Relaxed structures: Mg7Zn2Al2

Films of Mg7Zn2Al2 were cut with (010) or (100) faces. Each has the bulk's composition, and bare surfaces. Indices refer to the conventional cell of the ordered crystal (C2/m). The in-plane lattice was held at the bulk's, and all atoms relaxed.

Mg7Zn2Al2 (C2/m), relaxed in PBEsol (VASP):
{"group": "C2/m", "cell": {"a": 7.371, "b": 8.228, "c": 7.416, "beta": 106.71}, "sites": [["Al", "4h", 0, 0.3212, 0.5], ["Mg", "2a", 0, 0, 0], ["Mg", "4i", 0.1457, 0, 0.4143], ["Mg", "8j", 0.2082, 0.3149, 0.1815], ["Zn", "4i", 0.1187, 0.5, 0.8213]]}

The (010) surface of Mg7Zn2Al2 (C2/m), 8.2 Å film, relaxed in r2SCAN (VASP):
22
Lattice="7.4228 -0.0084 0 -2.1289 7.0422 0 0 0 20.159" pbc="T T F"
Mg 1.001 1.378 6.616
Mg 4.293 5.656 6.616
Al 3.711 -0.004 6.737
Mg -1.064 3.521 7.678
Zn 5.874 0.894 8.015
Mg 3.622 2.52 8.006
Mg 1.672 4.514 8.006
Zn -0.58 6.14 8.015
Al 3.711 -0.004 9.532
Mg 0.899 1.393 9.615
Mg 4.395 5.641 9.615
Mg 5.459 2.12 10.544
Mg -0.165 4.914 10.544
Al 2.647 3.517 10.627
Zn 0.484 2.619 12.144
Zn 4.81 4.415 12.144
Mg 2.736 0.993 12.153
Mg 2.558 6.041 12.153
Mg 0 0 12.481
Al 2.647 3.517 13.422
Mg 5.358 2.135 13.543
Mg -0.064 4.899 13.543

The (010) surface of Mg7Zn2Al2 (C2/m), 8.2 Å film, relaxed in PBEsol (VASP):
22
Lattice="7.4159 -0.0002 0 -2.119 7.0595 0 0 0 20.159" pbc="T T F"
Mg 1 1.379 6.604
Mg 4.297 5.68 6.604
Al 3.708 0 6.737
Mg -1.06 3.53 7.638
Zn 5.884 0.901 8.028
Mg 3.627 2.532 7.991
Mg 1.669 4.527 7.991
Zn -0.587 6.158 8.028
Al 3.708 0 9.546
Mg 0.901 1.387 9.62
Mg 4.395 5.673 9.62
Mg 5.455 2.143 10.539
Mg -0.158 4.916 10.539
Al 2.648 3.53 10.613
Zn 0.473 2.629 12.131
Zn 4.824 4.431 12.131
Mg 2.729 0.998 12.168
Mg 2.568 6.062 12.168
Mg 0 0 12.521
Al 2.648 3.53 13.422
Mg 5.356 2.15 13.555
Mg -0.06 4.909 13.555

The (100) surface of Mg7Zn2Al2 (C2/m), 10.6 Å film, relaxed in r2SCAN (VASP):
33
Lattice="7.4228 0 0 0 8.2238 0 0 0 23" pbc="T T F"
Mg 1.858 1.516 6.805
Mg 3.636 4.112 6.838
Mg 1.858 6.708 6.805
Zn 6.897 0 7.107
Al 4.741 1.44 7.678
Al 4.741 6.784 7.678
Mg 0.904 4.112 7.895
Zn 2.734 0 8.923
Mg 5.566 4.112 9.011
Mg 0.127 1.552 9.437
Mg 0.127 6.672 9.437
Mg 3.021 2.573 9.981
Mg 3.021 5.651 9.981
Mg 4.977 0 10.347
Zn 0.513 4.112 10.676
Mg 2.121 0 11.5
Al 5.832 2.653 11.5
Al 5.832 5.571 11.5
Zn 3.728 4.112 12.324
Mg 6.687 0 12.653
Mg 1.22 2.573 13.019
Mg 1.22 5.651 13.019
Mg 4.115 1.552 13.563
Mg 4.115 6.672 13.563
Mg 6.098 4.112 13.989
Zn 1.508 0 14.077
Mg 3.338 4.112 15.105
Al 6.923 1.44 15.322
Al 6.923 6.784 15.322
Zn 4.767 0 15.893
Mg 2.384 1.516 16.195
Mg 0.606 4.112 16.162
Mg 2.384 6.708 16.195

The (100) surface of Mg7Zn2Al2 (C2/m), 10.6 Å film, relaxed in PBEsol (VASP):
33
Lattice="7.4159 0 0 0 8.228 0 0 0 23" pbc="T T F"
Mg 1.874 1.517 6.782
Mg 3.654 4.114 6.798
Mg 1.874 6.711 6.782
Zn 6.906 0 7.119
Al 4.755 1.449 7.679
Al 4.755 6.779 7.679
Mg 0.901 4.114 7.866
Zn 2.734 0 8.911
Mg 5.564 4.114 8.996
Mg 0.133 1.552 9.424
Mg 0.133 6.676 9.424
Mg 3.023 2.577 9.988
Mg 3.023 5.651 9.988
Mg 4.979 0 10.344
Zn 0.528 4.114 10.663
Mg 2.119 0 11.5
Al 5.827 2.658 11.5
Al 5.827 5.57 11.5
Zn 3.709 4.114 12.337
Mg 6.674 0 12.656
Mg 1.214 2.577 13.012
Mg 1.214 5.651 13.012
Mg 4.104 1.552 13.576
Mg 4.104 6.676 13.576
Mg 6.089 4.114 14.004
Zn 1.504 0 14.089
Mg 3.337 4.114 15.134
Al 6.898 1.449 15.321
Al 6.898 6.779 15.321
Zn 4.748 0 15.881
Mg 2.364 1.517 16.218
Mg 0.584 4.114 16.202
Mg 2.364 6.711 16.218
